Relaxed structures: Pt5Pd3

In Pt5Pd3, every Pd atom was replaced by Ni or Au. Each began in the structure of Pt5Pd3, and the atoms and the lattice relaxed within its symmetry.

Pt5Pd3 (R-3m), relaxed in PBEsol (VASP):
{"group": "R-3m", "cell": {"a": 5.505, "c": 13.526}, "sites": [["Pd", "9d", 0, 0.5, 0.5], ["Pt", "3a", 0, 0, 0], ["Pt", "3b", 0, 0, 0.5], ["Pt", "9e", 0, 0.5, 0]]}

Pt5Pd3 (R-3m), relaxed in BEEF-vdW (VASP):
{"group": "R-3m", "cell": {"a": 5.622, "c": 13.857}, "sites": [["Pd", "9d", 0, 0.5, 0.5], ["Pt", "3a", 0, 0, 0], ["Pt", "3b", 0, 0, 0.5], ["Pt", "9e", 0, 0.5, 0]]}

Pt5Ni3 (R-3m), spin-polarized, relaxed in BEEF-vdW (VASP):
{"group": "R-3m", "cell": {"a": 5.498, "c": 13.194}, "sites": [["Ni", "9d", 0, 0.5, 0.5], ["Pt", "3a", 0, 0, 0], ["Pt", "3b", 0, 0, 0.5], ["Pt", "9e", 0, 0.5, 0]]}

Pt5Ni3 (R-3m), spin-polarized, relaxed in r2SCAN (VASP):
{"group": "R-3m", "cell": {"a": 5.442, "c": 13.057}, "sites": [["Ni", "9d", 0, 0.5, 0.5], ["Pt", "3a", 0, 0, 0], ["Pt", "3b", 0, 0, 0.5], ["Pt", "9e", 0, 0.5, 0]]}

Pt5Au3 (R-3m), relaxed in BEEF-vdW (VASP):
{"group": "R-3m", "cell": {"a": 5.736, "c": 14.168}, "sites": [["Au", "9d", 0, 0.5, 0.5], ["Pt", "3a", 0, 0, 0], ["Pt", "3b", 0, 0, 0.5], ["Pt", "9e", 0, 0.5, 0]]}

Pt5Au3 (R-3m), held on the lattice of Pt5Pd3, relaxed in PBEsol (VASP):
{"group": "R-3m", "cell": {"a": 5.505, "c": 13.526}, "sites": [["Au", "9d", 0, 0.5, 0.5], ["Pt", "3a", 0, 0, 0], ["Pt", "3b", 0, 0, 0.5], ["Pt", "9e", 0, 0.5, 0]]}

Pt5Au3 (R-3m), held on the lattice of Pt5Pd3, relaxed in BEEF-vdW (VASP):
{"group": "R-3m", "cell": {"a": 5.622, "c": 13.857}, "sites": [["Au", "9d", 0, 0.5, 0.5], ["Pt", "3a", 0, 0, 0], ["Pt", "3b", 0, 0, 0.5], ["Pt", "9e", 0, 0.5, 0]]}

Pt5Au3 (R-3m), held on the lattice of Pt5Pd3, relaxed in r2SCAN (VASP):
{"group": "R-3m", "cell": {"a": 5.544, "c": 13.663}, "sites": [["Au", "9d", 0, 0.5, 0.5], ["Pt", "3a", 0, 0, 0], ["Pt", "3b", 0, 0, 0.5], ["Pt", "9e", 0, 0.5, 0]]}
